Relaxed structures: V2CuGa

In V2CuGa, a fraction x of the Cu atoms was replaced by Ag. Every composition used one cell of 8 atoms with 2 of these sites, and the atoms and the lattice relaxed.

V2CuGa (P21/m), relaxed in PBEsol (our DFT code):
{"group": "P2_1/m", "cell": {"a": 3.981, "b": 3.123, "c": 8.349, "beta": 92.79}, "sites": [["Cu", "2e", 0.4519, 0.25, 0.6228], ["Ga", "2e", 0.0467, 0.25, 0.3682], ["V", "2e", 0.0124, 0.75, 0.1192], ["V", "2e", 0.4867, 0.75, 0.8759]]}

V2CuGa (P21/m), relaxed in vdW-DF2 (VASP):
{"group": "P2_1/m", "cell": {"a": 4.163, "b": 3.216, "c": 8.712, "beta": 93.94}, "sites": [["Cu", "2e", 0.4305, 0.25, 0.6281], ["Ga", "2e", 0.0692, 0.25, 0.3641], ["V", "2e", 0.0168, 0.75, 0.1162], ["V", "2e", 0.4819, 0.75, 0.8795]]}

V2CuGa (P21/m), relaxed in r2SCAN+D3(BJ) (our DFT code):
{"group": "P2_1/m", "cell": {"a": 3.952, "b": 3.144, "c": 8.306, "beta": 92.21}, "sites": [["Cu", "2e", 0.4619, 0.25, 0.6217], ["Ga", "2e", 0.0364, 0.25, 0.37], ["V", "2e", 0.0102, 0.75, 0.1206], ["V", "2e", 0.4893, 0.75, 0.8746]]}

V2CuGa (P21/m), relaxed in HSE06 (our DFT code):
{"group": "P2_1/m", "cell": {"a": 3.982, "b": 3.15, "c": 8.425, "beta": 92.18}, "sites": [["Cu", "2e", 0.4632, 0.25, 0.6227], ["Ga", "2e", 0.0351, 0.25, 0.3672], ["V", "2e", 0.009, 0.75, 0.1184], ["V", "2e", 0.49, 0.75, 0.8772]]}

V4CuAgGa2 (Pm), relaxed in PBEsol (our DFT code):
{"group": "Pm", "cell": {"a": 4.125, "b": 3.106, "c": 8.571, "beta": 93.43}, "sites": [["Ag", "1b", 0.5601, 0.5, 0.382], ["Cu", "1a", 0.4373, 0, 0.635], ["Ga", "1a", 0.058, 0, 0.3589], ["Ga", "1b", 0.9479, 0.5, 0.6408], ["V", "1a", 0.5139, 0, 0.1122], ["V", "1a", 0.9846, 0, 0.8826], ["V", "1b", 0.0129, 0.5, 0.1113], ["V", "1b", 0.4853, 0.5, 0.8772]]}

V4CuAgGa2 (Pm), relaxed in vdW-DF2 (VASP):
{"group": "Pm", "cell": {"a": 4.283, "b": 3.21, "c": 9.049, "beta": 93.88}, "sites": [["Ag", "1b", 0.5693, 0.5, 0.3841], ["Cu", "1a", 0.4303, 0, 0.6427], ["Ga", "1a", 0.065, 0, 0.3437], ["Ga", "1b", 0.9388, 0.5, 0.6493], ["V", "1a", 0.5166, 0, 0.1079], ["V", "1a", 0.9822, 0, 0.8859], ["V", "1b", 0.0134, 0.5, 0.1054], ["V", "1b", 0.4845, 0.5, 0.881]]}

V4CuAgGa2 (Pm), relaxed in r2SCAN+D3(BJ) (our DFT code):
{"group": "Pm", "cell": {"a": 4.108, "b": 3.119, "c": 8.545, "beta": 93.2}, "sites": [["Ag", "1b", 0.5555, 0.5, 0.3826], ["Cu", "1a", 0.4415, 0, 0.635], ["Ga", "1a", 0.0534, 0, 0.3604], ["Ga", "1b", 0.9529, 0.5, 0.6391], ["V", "1a", 0.5127, 0, 0.1134], ["V", "1a", 0.9856, 0, 0.8813], ["V", "1b", 0.0122, 0.5, 0.1123], ["V", "1b", 0.4861, 0.5, 0.876]]}

V4CuAgGa2 (Pm), relaxed in HSE06 (our DFT code):
{"group": "Pm", "cell": {"a": 4.085, "b": 3.154, "c": 8.67, "beta": 92.37}, "sites": [["Ag", "1b", 0.5398, 0.5, 0.3847], ["Cu", "1a", 0.4585, 0, 0.6374], ["Ga", "1a", 0.0373, 0, 0.3532], ["Ga", "1b", 0.9652, 0.5, 0.6412], ["V", "1a", 0.5106, 0, 0.1132], ["V", "1a", 0.9897, 0, 0.8825], ["V", "1b", 0.0085, 0.5, 0.1098], ["V", "1b", 0.4904, 0.5, 0.878]]}

V4CuAgGa2 (Pm), relaxed in HSE12s (our DFT code):
{"group": "Pm", "cell": {"a": 4.051, "b": 3.167, "c": 8.694, "beta": 91.89}, "sites": [["Ag", "1b", 0.5305, 0.5, 0.3864], ["Cu", "1a", 0.4682, 0, 0.6379], ["Ga", "1a", 0.0281, 0, 0.3507], ["Ga", "1b", 0.9731, 0.5, 0.6414], ["V", "1a", 0.509, 0, 0.1144], ["V", "1a", 0.9921, 0, 0.8828], ["V", "1b", 0.0068, 0.5, 0.109], ["V", "1b", 0.4921, 0.5, 0.8773]]}

V2AgGa (P21/m), relaxed in PBEsol (our DFT code):
{"group": "P2_1/m", "cell": {"a": 4.246, "b": 3.099, "c": 8.804, "beta": 94.57}, "sites": [["Ag", "2e", 0.4193, 0.25, 0.6276], ["Ga", "2e", 0.0728, 0.25, 0.3489], ["V", "2e", 0.018, 0.75, 0.1094], ["V", "2e", 0.4824, 0.75, 0.8888]]}

V2AgGa (P21/m), relaxed in vdW-DF2 (VASP):
{"group": "P2_1/m", "cell": {"a": 4.473, "b": 3.19, "c": 9.32, "beta": 95.46}, "sites": [["Ag", "2e", 0.3971, 0.25, 0.6274], ["Ga", "2e", 0.092, 0.25, 0.3329], ["V", "2e", 0.0199, 0.75, 0.1024], ["V", "2e", 0.4791, 0.75, 0.896]]}

V2AgGa (P21/m), relaxed in r2SCAN+D3(BJ) (our DFT code):
{"group": "P2_1/m", "cell": {"a": 4.235, "b": 3.108, "c": 8.806, "beta": 94.67}, "sites": [["Ag", "2e", 0.4193, 0.25, 0.627], ["Ga", "2e", 0.0721, 0.25, 0.3489], ["V", "2e", 0.0188, 0.75, 0.1103], ["V", "2e", 0.4819, 0.75, 0.8873]]}

V2AgGa (P21/m), relaxed in HSE06 (our DFT code):
{"group": "P2_1/m", "cell": {"a": 4.213, "b": 3.133, "c": 8.939, "beta": 94.66}, "sites": [["Ag", "2e", 0.4214, 0.25, 0.6266], ["Ga", "2e", 0.0703, 0.25, 0.3436], ["V", "2e", 0.0182, 0.75, 0.1084], ["V", "2e", 0.4813, 0.75, 0.8874]]}

V2AgGa (P21/m), relaxed in HSE12s (our DFT code):
{"group": "P2_1/m", "cell": {"a": 4.169, "b": 3.148, "c": 9.003, "beta": 94.67}, "sites": [["Ag", "2e", 0.4245, 0.25, 0.6254], ["Ga", "2e", 0.0666, 0.25, 0.3397], ["V", "2e", 0.0161, 0.75, 0.1072], ["V", "2e", 0.4806, 0.75, 0.8857]]}
